Crystal record: TaPd3 (Pm-3m)

TaPd3 was built from TaRh3 (Pm-3m) by replacing Rh by Pd.

Structure relaxed by PBEsol in the program VASP. Relaxed separately: the machine-learned potential PET-OMat-S and r2SCAN (VASP).

Computing times, on virtual CPUs of a shared Intel Xeon server
Method | k-points | One run
PBEsol (VASP) | 10×10×10 | 22 s on 1 CPU
r2SCAN (VASP) | 10×10×10 | 83 s on 1 CPU
PET-OMat-S | n/a | under 1 s on 1 CPU
One run is the wall time to compute the 4-atom cell from scratch, at fixed geometry with those k-points, plus any analysis of its bands, orbitals and charges, which differs between methods.

The Fermi velocity is from interpolated bands, which at times puts it 10 to 20% too low. The density of states is a broadened average over interpolated bands, and can be 20% or more from the value at the Fermi level itself.

The crystal is cubic (Pm-3m). Its primitive cell in POSCAR format:
TaPd3
1.0
3.9161 0 0
0 3.9161 0
0 0 3.9161
Pd Ta
3 1
Direct
0 0.5 0.5
0.5 0.5 0
0.5 0 0.5
0 0 0

Property | PBEsol | PET-OMat-S | r2SCAN
Formation energy (eV/atom) | −0.338 | −0.326 | n/a
Volume per atom (Å³) | 15.01 | 15.69 | 15.35
Bulk modulus (GPa) | 234 | 198 | n/a
Density of states at E_F (states/eV per atom) | 1.60 | n/a | 1.58
Shear modulus (GPa) | 59 | 39 | n/a
Debye temperature from elasticity (K) | 281 | 231 | n/a
Highest phonon at Γ (cm⁻¹) | 205 | 191 | 201
Mean Fermi velocity (10⁵ m/s) | 2.1 | n/a | 2.1

It has no band gap in PBEsol, and the states at the Fermi level are mainly Ta d and Pd d.

At 0 K, PBEsol finds no imaginary vibration at the zone centre.